Trigonal SnSi9 from first principles

The starting structure is that of Si (Fd-3m), with 1/10 of the Si replaced by Sn in one ordered arrangement.

Method
Structure relaxed by PBE in a DFT program. Relaxed separately: the machine-learned potential PET-OMat-S.

Computing times, on virtual CPUs of a shared Intel Xeon (Granite Rapids) server
Method | k-points | One run
PBE | 9×9×9 | 2.3 min on 1 CPU
r2SCAN+rVV10 | 9×9×9 | 1.7 min on 1 CPU
PET-OMat-S | n/a | under 1 s on 1 CPU
One run is the wall time to compute the 10-atom cell from scratch, at fixed geometry with those k-points, plus any analysis of its bands, orbitals and charges, which differs between methods.

Structure
{"space_group": "R3m (No. 160, hexagonal axes)", "abc_angstrom": [3.944, 3.944, 48.536], "angles": [90, 90, 120], "sites": [["Si", "3a", 0, 0, 0.0489], ["Si", "3a", 0, 0, 0.6999], ["Si", "3a", 0, 0, 0.4467], ["Si", "3a", 0, 0, 0.0978], ["Si", "3a", 0, 0, 0.4952], ["Si", "3a", 0, 0, 0.2533], ["Si", "3a", 0, 0, 0.9044], ["Si", "3a", 0, 0, 0.6511], ["Si", "3a", 0, 0, 0.3021], ["Sn", "3a", 0, 0, 0.8505]]}

Properties
Formation energy (eV/atom): PBE gives 0.073, PET-OMat-S gives 0.073
Volume per atom (Å³): PBE gives 21.79, PET-OMat-S gives 21.73
Bulk modulus (GPa): PET-OMat-S gives 77

It has no band gap in PBE.

Stability
At 0 K, PET-OMat-S finds no imaginary vibration at the zone centre. In PBE it is unstable against its elements.